Crystal record: CaMgTi4O8 (Amm2)

This crystal was modelled from CaTi2O4 (Cmcm) by replacing 50% of the Ca by Mg in an ordered pattern.

Method
PBE: plane-wave DFT (Quantum ESPRESSO), gave the structure
MACE-MPA-0: machine-learned potential, relaxed for itself

Computing times, on virtual CPUs of a shared server
Method | k-points | One run
PBE (Quantum ESPRESSO) | 11×11×3 | 6.5 min on 16 CPUs
TPSS (VASP) | 11×11×3 | not given
MACE-MPA-0 | n/a | under 1 s on 1 CPU
One run is the wall time to compute the 14-atom cell from scratch, at fixed geometry with those k-points, plus any analysis of its bands, orbitals and charges, which differs between methods.

The density of states is a broadened average over interpolated bands, and can be 20% or more from the value at the Fermi level itself. PBE often misses the gap of magnetic compounds like this one. The spins were started parallel, and another order may lie lower.

Structure
data_CaMgTi4O8
_symmetry_space_group_name_H-M 'Amm2'
_symmetry_Int_Tables_number 38
_cell_length_a 10.093
_cell_length_b 2.982
_cell_length_c 9.729
_cell_angle_alpha 90
_cell_angle_beta 90
_cell_angle_gamma 90
loop_
_atom_site_label
_atom_site_fract_x
_atom_site_fract_y
_atom_site_fract_z
O1 0.3539 0 0.2323
O2 0.1319 0 0.7739
O3 0.5 0 0.9372
O4 0 0 0.0351
O5 0.25 0 0.5036
Mg1 0 0 0.381
Ca1 0.5 0 0.6206
Ti1 0.3132 0 0.8764
Ti2 0.1782 0 0.1269

Properties
Formation energy (eV/atom): PBE gives −2.870, MACE-MPA-0 gives −3.019
Spin moment per atom (μB): PBE gives 0.02
Volume per atom (Å³): PBE gives 10.46, MACE-MPA-0 gives 10.57
Bulk modulus (GPa): MACE-MPA-0 gives 188
Density of states within 0.4 eV of E_F (states/eV per atom): PBE gives 0.43

It has no band gap in PBE, and the states at the Fermi level are mainly Ti d.

Stability
At 0 K, MACE-MPA-0 finds no imaginary vibration in a supercell of 56 atoms. Its PBE energy of mixing from CaTi2O4 and MgTi2O4 in the Cmcm structure is +10 meV/atom.